Crystal record: MgRuO3 (R3c)

MgRuO3 was derived from MnRuO3 (R3c; itself made from Ti2O3 by substitution) by replacing Mn by Mg.

Method
The geometry is from PBE (our DFT code, 420 eV cutoff) under symmetry constraints. Single-point runs followed with LDA (VASP). Values from the machine-learned potential MACE-MPA-0 and r2SCAN (our DFT code) follow a separate relaxation.

Computing times, on virtual CPUs of a shared Intel Xeon (Granite Rapids) server
Method | k-points | One run
PBE (our DFT code) | 8×8×8 | 55 s on 4 CPUs
LDA (VASP) | 8×8×8 | not given
r2SCAN (our DFT code) | 8×8×8 | 1.8 min on 4 CPUs
HSE06 (VASP) | 4×4×4 | not given
MACE-MPA-0 | n/a | under 1 s on 1 CPU
One run is the wall time to compute the 10-atom cell from scratch, at fixed geometry with those k-points, plus any analysis of its bands, orbitals and charges, which differs between methods.

The density of states is a broadened average over interpolated bands, and can be 20% or more from the value at the Fermi level itself. Bulk MgRuO3 was computed with parallel spins. At its relaxed geometry under PBE, the lower of two antiparallel starts ends about 20 meV per magnetic atom higher, and no other order was tried.

Structure
data_MgRuO3
_symmetry_space_group_name_H-M 'R3c'
_symmetry_Int_Tables_number 161
_cell_length_a 5.151
_cell_length_b 5.151
_cell_length_c 13.837
_cell_angle_alpha 90
_cell_angle_beta 90
_cell_angle_gamma 120
loop_
_atom_site_label
_atom_site_fract_x
_atom_site_fract_y
_atom_site_fract_z
O1 0.0212 0.3155 0.2468
Mg1 0 0 0.3568
Ru1 0 0 0.1528

Properties
Property | PBE | MACE-MPA-0 | r2SCAN | LDA
Formation energy (eV/atom) | −1.601 | n/a | −1.841 | n/a
Spin moment per atom (μB) | 0.40 | n/a | 0.40 | 0.00
Volume per atom (Å³) | 10.60 | 10.63 | 10.31 | n/a
Bulk modulus (GPa) | n/a | 174 | n/a | n/a
Density of states within 0.4 eV of E_F (states/eV per atom) | 0.47 | n/a | 0.31 | 0.82

It has no band gap in PBE, and the states at the Fermi level are mainly Ru d and O p.

Stability
At 0 K, MACE-MPA-0 finds no imaginary vibration in a supercell of 80 atoms.